Relaxed structures: NaSb3O9

Biaxial strain was applied to NaSb3O9 in the (0001) plane. Positive strain is tensile. Indices refer to the conventional cell of the ordered crystal (P6/mmm). The atoms and the rest of the lattice relaxed, so that the only stress is the imposed one.

NaSb3O9 (P6/mmm), unstable to distortion according to a learned potential, relaxed in PBE (Quantum ESPRESSO):
{"group": "P6/mmm", "cell": {"a": 7.505, "c": 3.968}, "sites": [["Na", "1b", 0, 0, 0.5], ["O", "3f", 0, 0.5, 0], ["O", "6m", 0.1992, 0.3985, 0.5], ["Sb", "3g", 0, 0.5, 0.5]]}

NaSb3O9 (P6/mmm), -2% biaxial strain in the (0001) plane, relaxed in PBE (Quantum ESPRESSO):
{"group": "P6/mmm", "cell": {"a": 7.355, "c": 3.979}, "sites": [["Na", "1b", 0, 0, 0.5], ["O", "3f", 0, 0.5, 0], ["O", "6m", 0.1973, 0.3947, 0.5], ["Sb", "3g", 0, 0.5, 0.5]]}

NaSb3O9 (P6/mmm), -1% biaxial strain in the (0001) plane, relaxed in PBE (Quantum ESPRESSO):
{"group": "P6/mmm", "cell": {"a": 7.43, "c": 3.973}, "sites": [["Na", "1b", 0, 0, 0.5], ["O", "3f", 0, 0.5, 0], ["O", "6m", 0.1983, 0.3966, 0.5], ["Sb", "3g", 0, 0.5, 0.5]]}

NaSb3O9 (P6/mmm), +1% biaxial strain in the (0001) plane, relaxed in PBE (Quantum ESPRESSO):
{"group": "P6/mmm", "cell": {"a": 7.581, "c": 3.963}, "sites": [["Na", "1b", 0, 0, 0.5], ["O", "3f", 0, 0.5, 0], ["O", "6m", 0.2001, 0.4003, 0.5], ["Sb", "3g", 0, 0.5, 0.5]]}

NaSb3O9 (P6/mmm), +2% biaxial strain in the (0001) plane, relaxed in PBE (Quantum ESPRESSO):
{"group": "P6/mmm", "cell": {"a": 7.656, "c": 3.958}, "sites": [["Na", "1b", 0, 0, 0.5], ["O", "3f", 0, 0.5, 0], ["O", "6m", 0.201, 0.402, 0.5], ["Sb", "3g", 0, 0.5, 0.5]]}

NaSb3O9 (P6/mmm), +2% biaxial strain in the (0001) plane, other dimensions held, relaxed in PBE (Quantum ESPRESSO):
{"group": "P6/mmm", "cell": {"a": 7.656, "c": 3.968}, "sites": [["Na", "1b", 0, 0, 0.5], ["O", "3f", 0, 0.5, 0], ["O", "6m", 0.201, 0.402, 0.5], ["Sb", "3g", 0, 0.5, 0.5]]}
